Relaxed structures: La3Cu4P4O2

Films of La3Cu4P4O2 with (101) faces were cut to different thicknesses. Each has the bulk's composition, and bare surfaces. The in-plane lattice was held at the bulk's, and all atoms relaxed.

La3Cu4P4O2 (I4/mmm), relaxed in r2SCAN:
{"group": "I4/mmm", "cell": {"a": 4.04, "c": 26.927}, "sites": [["Cu", "8g", 0, 0.5, 0.0934], ["La", "2a", 0, 0, 0], ["La", "4e", 0, 0, 0.296], ["O", "4d", 0, 0.5, 0.25], ["P", "4e", 0, 0, 0.137], ["P", "4e", 0, 0, 0.4581]]}

La3Cu4P4O2 (I4/mmm), relaxed in PBEsol:
{"group": "I4/mmm", "cell": {"a": 3.993, "c": 26.564}, "sites": [["Cu", "8g", 0, 0.5, 0.0935], ["La", "2a", 0, 0, 0], ["La", "4e", 0, 0, 0.2965], ["O", "4d", 0, 0.5, 0.25], ["P", "4e", 0, 0, 0.1384], ["P", "4e", 0, 0, 0.4576]]}

The (101) surface of La3Cu4P4O2 (I4/mmm), 3.9 Å film, relaxed in r2SCAN:
13
Lattice="4.0396 0 0 -2.0198 13.6149 0 0 0 16.6137" pbc="T T F"
P 2.02 1.105 6.8
Cu 0 2.02 6.995
P 2.02 9.829 7.305
O 0 5.73 7.425
Cu 0 10.614 7.574
La 2.02 4.753 7.963
La 2.02 13.013 8.307
La 0 7.659 8.65
Cu 2.02 1.797 9.039
O 2.02 6.682 9.189
P 0 2.583 9.309
Cu 2.02 10.392 9.619
P 0 11.306 9.814

The (101) surface of La3Cu4P4O2 (I4/mmm), 3.9 Å film, relaxed in PBEsol:
13
Lattice="3.9927 0 0 -1.9964 13.4312 0 0 0 16.6137" pbc="T T F"
P 1.996 1.086 6.809
Cu 0 2.023 7.01
P 1.996 9.668 7.308
O 0 5.655 7.421
Cu 0 10.511 7.571
La 1.996 4.678 7.966
La 1.996 12.838 8.307
La 0 7.566 8.647
Cu 1.996 1.732 9.043
O 1.996 6.589 9.192
P 0 2.576 9.305
Cu 1.996 10.22 9.604
P 0 11.158 9.805

The (101) surface of La3Cu4P4O2 (I4/mmm), 7.9 Å film, relaxed in r2SCAN:
26
Lattice="4.0396 0 0 -2.0198 13.6149 0 0 0 20.5624" pbc="T T F"
P 2.02 1.098 6.526
Cu 0 1.996 6.907
La 2.02 4.947 7.249
O 0 6.016 7.216
P 2.02 9.682 7.711
Cu 0 10.39 8.21
La 2.02 12.898 8.155
Cu 2.02 1.908 8.742
P 0 3.112 8.9
O 2.02 6.017 9.258
La 0 7.241 9.267
Cu 2.02 10.258 9.999
P 0 11.605 10.163
P 2.02 0.205 10.4
Cu 0 1.552 10.564
La 2.02 4.569 11.295
O 0 5.792 11.304
P 2.02 8.697 11.662
Cu 0 9.902 11.821
Cu 2.02 1.42 12.353
La 2.02 12.527 12.408
P 0 2.128 12.852
O 2.02 5.794 13.347
La 0 6.862 13.313
Cu 2.02 9.814 13.655
P 0 10.712 14.036

The (101) surface of La3Cu4P4O2 (I4/mmm), 7.9 Å film, relaxed in PBEsol:
26
Lattice="3.9927 0 0 -1.9964 13.4312 0 0 0 20.5624" pbc="T T F"
P 1.996 1.104 6.567
Cu 0 2.015 6.934
O 0 5.946 7.237
La 1.996 4.873 7.269
P 1.996 9.526 7.713
Cu 0 10.273 8.189
La 1.996 12.753 8.206
Cu 1.996 1.891 8.778
P 0 3.109 8.928
O 1.996 5.926 9.27
La 0 7.154 9.281
Cu 1.996 10.101 9.985
P 0 11.436 10.152
P 1.996 0.214 10.411
Cu 0 1.55 10.577
La 1.996 4.497 11.281
O 0 5.724 11.293
P 1.996 8.542 11.634
Cu 0 9.76 11.784
Cu 1.996 1.378 12.374
La 1.996 12.328 12.357
P 0 2.124 12.849
O 1.996 5.704 13.325
La 0 6.778 13.293
Cu 1.996 9.636 13.629
P 0 10.546 13.995

The (101) surface of La3Cu4P4O2 (I4/mmm), 11.8 Å film, relaxed in r2SCAN:
39
Lattice="4.0396 0 0 -2.0198 13.6149 0 0 0 24.5112" pbc="T T F"
P 2.02 1.031 6.504
Cu 0 1.917 6.875
O 0 5.966 7.141
La 2.02 4.929 7.164
P 2.02 9.619 7.687
Cu 0 10.348 8.187
La 2.02 12.83 8.161
Cu 2.02 1.855 8.72
P 0 3.036 8.859
O 2.02 5.999 9.16
La 0 7.21 9.239
Cu 2.02 10.113 9.991
P 0 11.555 10.137
P 2.02 0.182 10.415
Cu 0 1.519 10.611
La 2.02 4.517 11.132
O 0 5.777 11.198
P 2.02 8.692 11.781
Cu 0 9.87 11.933
La 2.02 12.411 12.256
Cu 2.02 1.338 12.578
P 0 2.516 12.73
O 2.02 5.431 13.314
La 0 6.691 13.38
Cu 2.02 9.689 13.9
P 0 11.026 14.096
P 0 13.268 14.375
Cu 0 1.094 14.52
La 2.02 3.998 15.272
O 0 5.208 15.352
P 2.02 8.172 15.652
Cu 0 9.353 15.791
Cu 2.02 0.86 16.324
La 2.02 11.993 16.35
P 0 1.588 16.824
La 0 6.279 17.347
O 2.02 5.242 17.37
Cu 2.02 9.29 17.636
P 0 10.177 18.007

The (101) surface of La3Cu4P4O2 (I4/mmm), 11.8 Å film, relaxed in PBEsol:
39
Lattice="3.9927 0 0 -1.9964 13.4312 0 0 0 24.5112" pbc="T T F"
P 1.996 1.056 6.562
Cu 0 1.948 6.916
La 1.996 4.855 7.21
O 0 5.902 7.188
P 1.996 9.474 7.724
Cu 0 10.244 8.19
La 1.996 12.699 8.248
Cu 1.996 1.842 8.778
P 0 3.033 8.909
O 1.996 5.918 9.192
La 0 7.132 9.27
Cu 1.996 9.992 10.012
P 0 11.388 10.154
P 1.996 0.19 10.447
Cu 0 1.514 10.643
La 1.996 4.451 11.137
O 0 5.706 11.206
P 1.996 8.54 11.77
Cu 0 9.737 11.921
La 1.996 12.244 12.256
Cu 1.996 1.32 12.59
P 0 2.517 12.741
O 1.996 5.351 13.305
La 0 6.606 13.374
Cu 1.996 9.543 13.869
P 0 10.867 14.064
P 0 13.1 14.357
Cu 0 1.065 14.499
La 1.996 3.924 15.241
O 0 5.139 15.319
P 1.996 8.024 15.602
Cu 0 9.214 15.733
Cu 1.996 0.813 16.321
La 1.996 11.788 16.263
P 0 1.583 16.787
O 1.996 5.155 17.323
La 0 6.202 17.302
Cu 1.996 9.108 17.595
P 0 10.001 17.95
